Relaxed structures: AgInSe2

In AgInSe2, every In atom was replaced by Sc or Tl. Each began in the structure of AgInSe2, and the atoms and the lattice relaxed within its symmetry.

AgScSe2 (I-42d), relaxed in AM05 (VASP):
{"group": "I-42d", "cell": {"a": 5.963, "c": 12.121}, "sites": [["Ag", "4a", 0, 0, 0], ["Sc", "4b", 0, 0, 0.5], ["Se", "8d", 0.2404, 0.75, 0.625]]}

AgScSe2 (I-42d), relaxed in MS-PBEl (VASP):
{"group": "I-42d", "cell": {"a": 6.063, "c": 12.268}, "sites": [["Ag", "4a", 0, 0, 0], ["Sc", "4b", 0, 0, 0.5], ["Se", "8d", 0.2393, 0.75, 0.625]]}

AgScSe2 (I-42d), relaxed in HISS (our DFT code):
{"group": "I-42d", "cell": {"a": 6.068, "c": 12.101}, "sites": [["Ag", "4a", 0, 0, 0], ["Sc", "4b", 0, 0, 0.5], ["Se", "8d", 0.2327, 0.75, 0.625]]}

AgTlSe2 (I-42d), relaxed in AM05 (VASP):
{"group": "I-42d", "cell": {"a": 6.124, "c": 12.27}, "sites": [["Ag", "4a", 0, 0, 0], ["Se", "8d", 0.237, 0.75, 0.125], ["Tl", "4b", 0, 0, 0.5]]}

AgTlSe2 (I-42d), relaxed in HISS (our DFT code):
{"group": "I-42d", "cell": {"a": 6.171, "c": 12.089}, "sites": [["Ag", "4a", 0, 0, 0], ["Se", "8d", 0.2471, 0.75, 0.625], ["Tl", "4b", 0, 0, 0.5]]}

AgTlSe2 (I-42d), relaxed in WC (SIESTA):
{"group": "I-42d", "cell": {"a": 6.15, "c": 12.417}, "sites": [["Ag", "4a", 0, 0, 0], ["Se", "8d", 0.2373, 0.75, 0.125], ["Tl", "4b", 0, 0, 0.5]]}

AgScSe2 (I-42d), held on the lattice of AgInSe2, relaxed in AM05 (VASP):
{"group": "I-42d", "cell": {"a": 6.086, "c": 11.927}, "sites": [["Ag", "4a", 0, 0, 0], ["Sc", "4b", 0, 0, 0.5], ["Se", "8d", 0.2387, 0.75, 0.625]]}

AgScSe2 (I-42d), held on the lattice of AgInSe2, relaxed in MS-PBEl (VASP):
{"group": "I-42d", "cell": {"a": 6.165, "c": 12.003}, "sites": [["Ag", "4a", 0, 0, 0], ["Sc", "4b", 0, 0, 0.5], ["Se", "8d", 0.2381, 0.75, 0.625]]}

AgScSe2 (I-42d), held on the lattice of AgInSe2, relaxed in HISS (our DFT code):
{"group": "I-42d", "cell": {"a": 6.147, "c": 11.795}, "sites": [["Ag", "4a", 0, 0, 0], ["Sc", "4b", 0, 0, 0.5], ["Se", "8d", 0.2326, 0.75, 0.625]]}
